Computed properties of Zr2NbSiN2 (Cm)

Zr2NbSiN2 was modelled from Ta2NbCN2 (Pm; itself made from TaN by substitution) by replacing Ta by Zr, then rearranging the C and N atoms into a pattern of space group Cm, then replacing C by Si.

Method
PBEsol: plane-wave DFT, gave the structure
PET-MAD-S 1.6: machine-learned potential, relaxed for itself

Computing times, on virtual CPUs of a shared Intel Xeon (Granite Rapids) server
Method | k-points | One run
PBEsol | 7×7×7 | 4.1 min on 2 CPUs
r2SCAN | 7×7×7 | 8.3 min on 2 CPUs
PET-MAD-S 1.6 | n/a | under 1 s on 1 CPU
One run is the wall time to compute the 12-atom cell from scratch, at fixed geometry with those k-points, plus any analysis of its bands, orbitals and charges, which differs between methods.

An atom moved by 1.1 Å as the cell relaxed, so its bonds may not be those that it was built with. The cell's proportions changed by 39% as it relaxed. The density of states is a broadened average over interpolated bands, and can be 20% or more from the value at the Fermi level itself.

Properties
Method | Formation energy (eV/atom) | Volume per atom (Å³) | Bulk modulus (GPa) | Density of states within 0.4 eV of E_F (states/eV per atom)
PBEsol | −0.898 | 15.12 | n/a | 0.44
PET-MAD-S 1.6 | −0.928 | 15.37 | 118 | n/a

It has no band gap in PBEsol, and the states at the Fermi level are mainly Zr d and Nb d.

Stability
At 0 K, PET-MAD-S 1.6 finds no imaginary vibration at the zone centre.

Structure
data_Zr2NbSiN2
_symmetry_space_group_name_H-M 'Cm'
_symmetry_Int_Tables_number 8
_cell_length_a 9.758
_cell_length_b 6.271
_cell_length_c 6.738
_cell_angle_alpha 90
_cell_angle_beta 118.31
_cell_angle_gamma 90
loop_
_atom_site_label
_atom_site_fract_x
_atom_site_fract_y
_atom_site_fract_z
Si1 0.9146 0 0.6706
N1 0.2238 0 0.4252
Si2 0.1948 0 0.9494
N2 0.727 0 0.0681
N3 0.976 0 0.451
N4 0.502 0 0.4186
Nb1 0.3183 0.239 0.3097
Zr1 0.9788 0 0.11
Zr2 0.517 0 0.0951
Zr3 0.1647 0.2471 0.5963